Relaxed structures: WMo3Se6Te2

One point defect at a time was put into WMo3Se6Te2: Se vacancy (site 6 of 6); Te-on-Se antisite (site 6 of 6). The perfect cell has 24 atoms. Its lattice was held, and the atoms relaxed.

WMo3Se6Te2 (Cm), relaxed in r2SCAN+rVV10:
{"group": "Cm", "cell": {"a": 27.58, "b": 3.363, "c": 5.814, "beta": 101.31}, "sites": [["Mo", "2a", 0.12, 0, 0.439], ["Mo", "2a", 0.3801, 0, 0.0507], ["Mo", "2a", 0.3802, 0.5, 0.56], ["Se", "2a", 0.0585, 0.5, 0.2219], ["Se", "2a", 0.0603, 0, 0.7223], ["Se", "2a", 0.1809, 0.5, 0.3352], ["Se", "2a", 0.3193, 0, 0.6646], ["Se", "2a", 0.4397, 0.5, 0.278], ["Se", "2a", 0.4414, 0, 0.778], ["Te", "2a", 0.1889, 0, 0.8403], ["Te", "2a", 0.3111, 0.5, 0.1592], ["W", "2a", 0.1198, 0.5, 0.9508]]}

A neutral Se vacancy (site 6 of 6) in WMo3Se6Te2 (Cm), 24-atom cell, relaxed in r2SCAN+rVV10:
23
Lattice="-1.251 3.363 5.6783 1.251 3.363 -5.6783 -12.6235 -1.6815 -5.5504" pbc="T T T"
Mo -9.052 1.682 -6.782
Se -10.877 -0.016 -6.159
Se -10.877 3.379 -6.158
Se -3.716 1.68 -5.775
Se -7.68 3.332 -5.44
Mo -2.313 3.363 -4.506
W -9.674 -0.084 -3.919
W -9.673 3.447 -3.919
Se -11.435 1.682 -3.31
Te -4.555 0 -2.996
Te -4.557 3.362 -2.995
Te -8.092 1.682 -2.599
Te -8.029 5.045 -2.529
Se -1.161 3.363 -2.247
Mo -2.947 1.681 -1.614
Mo -2.949 5.044 -1.614
Mo -10.314 1.682 -1.037
Se -4.968 1.683 -0.099
Se -8.931 3.395 0.238
Se -1.744 1.678 0.616
Se -1.744 5.047 0.616
Mo -3.559 3.362 1.173
Se -2.411 3.362 3.435

A neutral Se vacancy (site 6 of 6) in WMo3Se6Te2 (Cm), 24-atom cell, relaxed in rVV10:
23
Lattice="-1.277 3.4168 5.7648 1.277 3.4168 -5.7648 -12.6434 -1.7084 -5.5817" pbc="T T T"
Mo -9.06 1.709 -6.854
Se -10.919 -0.014 -6.212
Se -10.918 3.431 -6.211
Se -3.727 1.707 -5.856
Se -7.668 3.386 -5.479
Mo -2.3 3.417 -4.566
W -9.698 -0.097 -3.93
W -9.698 3.514 -3.93
Se -11.488 1.709 -3.321
Te -4.58 0.001 -3.037
Te -4.583 3.416 -3.036
Te -8.093 1.709 -2.591
Te -8.01 5.126 -2.516
Se -1.129 3.417 -2.269
Mo -2.948 1.708 -1.629
Mo -2.949 5.125 -1.629
Mo -10.352 1.709 -1.008
Se -5.005 1.709 -0.093
Se -8.945 3.448 0.286
Se -1.724 1.704 0.638
Se -1.724 5.128 0.638
Mo -3.571 3.416 1.2
Se -2.406 3.416 3.499

A neutral Te-on-Se antisite (site 6 of 6) in WMo3Se6Te2 (Cm), 24-atom cell, relaxed in r2SCAN+rVV10:
24
Lattice="-1.251 3.363 5.6783 1.251 3.363 -5.6783 -12.6235 -1.6815 -5.5504" pbc="T T T"
Te -10.359 1.682 -9.013
Mo -9.003 1.682 -6.676
Se -10.824 -0.001 -6.154
Se -10.824 3.365 -6.155
Se -3.761 1.683 -5.782
Se -7.577 3.369 -5.441
Mo -2.349 3.362 -4.513
W -9.604 0.026 -3.946
W -9.604 3.337 -3.946
Se -11.401 1.682 -3.295
Te -4.602 -0.001 -3.005
Te -4.597 3.363 -3.007
Te -7.998 1.682 -2.529
Te -8.044 5.045 -2.547
Se -1.211 3.363 -2.247
Mo -2.996 1.679 -1.624
Mo -2.996 5.046 -1.624
Mo -10.25 1.682 -1.027
Se -5.011 1.679 -0.103
Se -8.828 3.357 0.237
Se -1.79 1.688 0.601
Se -1.79 5.038 0.601
Mo -3.608 3.363 1.165
Se -2.455 3.363 3.426

A neutral Te-on-Se antisite (site 6 of 6) in WMo3Se6Te2 (Cm), 24-atom cell, relaxed in rVV10:
24
Lattice="-1.277 3.4168 5.7648 1.277 3.4168 -5.7648 -12.6434 -1.7084 -5.5817" pbc="T T T"
Te -10.382 1.709 -9.108
Mo -9.008 1.709 -6.731
Se -10.862 -0.001 -6.208
Se -10.862 3.419 -6.208
Se -3.774 1.71 -5.863
Se -7.556 3.424 -5.478
Mo -2.337 3.416 -4.573
W -9.621 0.028 -3.964
W -9.621 3.39 -3.964
Se -11.452 1.709 -3.304
Te -4.63 -0.001 -3.046
Te -4.624 3.417 -3.047
Te -7.99 1.709 -2.519
Te -8.037 5.125 -2.538
Se -1.182 3.416 -2.268
Mo -2.999 1.705 -1.639
Mo -2.998 5.127 -1.639
Mo -10.282 1.709 -0.997
Se -5.05 1.706 -0.097
Se -8.832 3.411 0.287
Se -1.774 1.716 0.621
Se -1.773 5.117 0.622
Mo -3.623 3.417 1.192
Se -2.451 3.416 3.49
